Sr3Rh2O7 (I4/mmm)

This crystal was built from Sr3Ir2O7 (C2/m) by replacing Ir by Rh.

VASP relaxed the cell in PBEsol, with PBE PAW potentials (O, Sr_sv, Rh_pv), a 520 eV cutoff, Gaussian smearing of 0.1 eV. A copy was also relaxed with the machine-learned potential MACE-MPA-0.

Computing times, on virtual CPUs of a shared server
Method | k-points | One run
PBEsol (VASP) | 9×9×3 | 4 min on 8 CPUs
MACE-MPA-0 | n/a | under 1 s on 1 CPU
One run is the wall time to compute the 12-atom cell from scratch, at fixed geometry with those k-points, plus any analysis of its bands, orbitals and charges, which differs between methods.

A machine-learned potential finds that this structure, once disturbed, distorts and gains at least 36 meV per atom. The density of states is a broadened average over interpolated bands, and can be 20% or more from the value at the Fermi level itself. PBEsol often misses the gap of magnetic compounds like this one. The spins were started parallel, and another order may lie lower.

Formation energy (eV/atom): PBEsol gives −1.921, MACE-MPA-0 gives −1.929
Spin moment per atom (μB): PBEsol gives 0.16
Volume per atom (Å³): PBEsol gives 12.84, MACE-MPA-0 gives 13.60
Bulk modulus (GPa): MACE-MPA-0 gives 124
Density of states within 0.4 eV of E_F (states/eV per atom): PBEsol gives 0.60

It has no band gap in PBEsol, and the states at the Fermi level are mainly Rh d and O p.

A sample of this composition has been made, with a cell that fits Ccce (Yamaura et al., 2002).

At 0 K, MACE-MPA-0 finds it unstable, with imaginary vibration at the zone centre (down to 60i cm⁻¹).

Tetragonal, I4/mmm (No. 139), with a = 3.885 Å, c = 20.421 Å
O 4e (0, 0, 0.1970), 2a (0, 0, 0), 8g (0, 1/2, 0.0968)
Sr 2b (0, 0, 1/2), 4e (0, 0, 0.3156)
Rh 4e (0, 0, 0.0993)